Tetragonal W3Re from first principles

W3Re was built from W3Mo (P42/mmc; itself made from W by substitution) by replacing Mo by Re.

How was it computed?
PBE: plane-wave DFT (GPAW), gave the structure
MACE-MPA-0: machine-learned potential, relaxed for itself

Computing times, on virtual CPUs of a shared server
Method | k-points | One run
PBE (GPAW) | 7×7×7 | 3.1 min on 2 CPUs
r2SCAN (Quantum ESPRESSO) | 7×7×7 | not given
MACE-MPA-0 | n/a | under 1 s on 1 CPU
One run is the wall time to compute the 8-atom cell from scratch, at fixed geometry with those k-points, plus any analysis of its bands, orbitals and charges, which differs between methods.

The density of states is a broadened average over interpolated bands, and can be 20% or more from the value at the Fermi level itself.

What does the calculation predict?
Formation energy (eV/atom): PBE gives 0.123, MACE-MPA-0 gives 0.163
Volume per atom (Å³): PBE gives 16.03, MACE-MPA-0 gives 16.02
Bulk modulus (GPa): MACE-MPA-0 gives 327
Density of states within 0.4 eV of E_F (states/eV per atom): PBE gives 0.70

It has no band gap in PBE, and the states at the Fermi level are mainly W d and Re d.

What is known of its stability?
At 0 K, MACE-MPA-0 finds no imaginary vibration in a supercell of 64 atoms. In PBE it is unstable against its elements.

Where are the atoms?
data_W3Re
_symmetry_space_group_name_H-M 'P42/mmc'
_symmetry_Int_Tables_number 131
_cell_length_a 5.028
_cell_length_b 5.028
_cell_length_c 5.074
_cell_angle_alpha 90
_cell_angle_beta 90
_cell_angle_gamma 90
loop_
_atom_site_label
_atom_site_fract_x
_atom_site_fract_y
_atom_site_fract_z
Re1 0 0 0.25
W1 0.5 0.25 0
W2 0 0.5 0